Relaxed structures: WSSe

In WSSe, one W atom in 8 (next to 6 S) was replaced by Fe, Nb or Mo. All runs used one cell of 24 atoms, in which the atoms and the lattice relaxed.

Fe substituting for W (next to 6 S) in WSSe (P-6m2), 1 in 8, spin-polarized, relaxed in rev-vdW-DF2 (VASP):
{"group": "P-6m2", "cell": {"a": 6.477, "c": 12.643}, "sites": [["Fe", "1b", 0, 0, 0.5], ["S", "2h", "1/3", "2/3", 0.3771], ["S", "6n", 0.3257, 0.1628, 0.3814], ["Se", "2g", 0, 0, 0.1353], ["Se", "6n", 0.5001, 0.0001, 0.1354], ["W", "1c", "1/3", "2/3", 0], ["W", "3j", 0.3333, 0.1666, 0], ["W", "3k", 0.0009, 0.5004, 0.5]]}

Nb substituting for W (next to 6 S) in WSSe (P-6m2), 1 in 8, relaxed in r2SCAN+D3(BJ) (VASP):
{"group": "P-6m2", "cell": {"a": 6.517, "c": 12.571}, "sites": [["Nb", "1b", 0, 0, 0.5], ["S", "2h", "1/3", "2/3", 0.3797], ["S", "6n", 0.3389, 0.1694, 0.3777], ["Se", "2g", 0, 0, 0.1336], ["Se", "6n", 0.5, 0, 0.1336], ["W", "1c", "1/3", "2/3", 0], ["W", "3j", 0.3334, 0.1667, 0], ["W", "3k", 0.5009, 0.0017, 0.5]]}

Nb substituting for W (next to 6 S) in WSSe (P-6m2), 1 in 8, relaxed in rev-vdW-DF2 (VASP):
{"group": "P-6m2", "cell": {"a": 6.521, "c": 12.575}, "sites": [["Nb", "1b", 0, 0, 0.5], ["S", "2h", "1/3", "2/3", 0.3785], ["S", "6n", 0.3386, 0.1693, 0.3766], ["Se", "2g", 0, 0, 0.1353], ["Se", "6n", 0.5, 0, 0.1353], ["W", "1c", "1/3", "2/3", 0], ["W", "3j", 0.3334, 0.1667, 0], ["W", "3k", 0.5009, 0.0018, 0.5]]}

Mo substituting for W (next to 6 S) in WSSe (P-6m2), 1 in 8, relaxed in r2SCAN+D3(BJ) (VASP):
{"group": "P-6m2", "cell": {"a": 6.464, "c": 12.727}, "sites": [["Mo", "1b", 0, 0, 0.5], ["S", "2h", "1/3", "2/3", 0.3793], ["S", "6n", 0.3341, 0.1671, 0.379], ["Se", "2g", 0, 0, 0.1328], ["Se", "6n", 0.5, 0, 0.1328], ["W", "1c", "1/3", "2/3", 0], ["W", "3j", 0.3333, 0.1667, 0], ["W", "3k", 0.5007, 0.0014, 0.5]]}

Mo substituting for W (next to 6 S) in WSSe (P-6m2), 1 in 8, relaxed in rev-vdW-DF2 (VASP):
{"group": "P-6m2", "cell": {"a": 6.468, "c": 12.737}, "sites": [["Mo", "1b", 0, 0, 0.5], ["S", "2h", "1/3", "2/3", 0.3781], ["S", "6n", 0.3338, 0.1669, 0.378], ["Se", "2g", 0, 0, 0.1345], ["Se", "6n", 0.5, 0, 0.1345], ["W", "1c", "1/3", "2/3", 0], ["W", "3j", 0.3333, 0.1667, 0], ["W", "3k", 0.5006, 0.0012, 0.5]]}
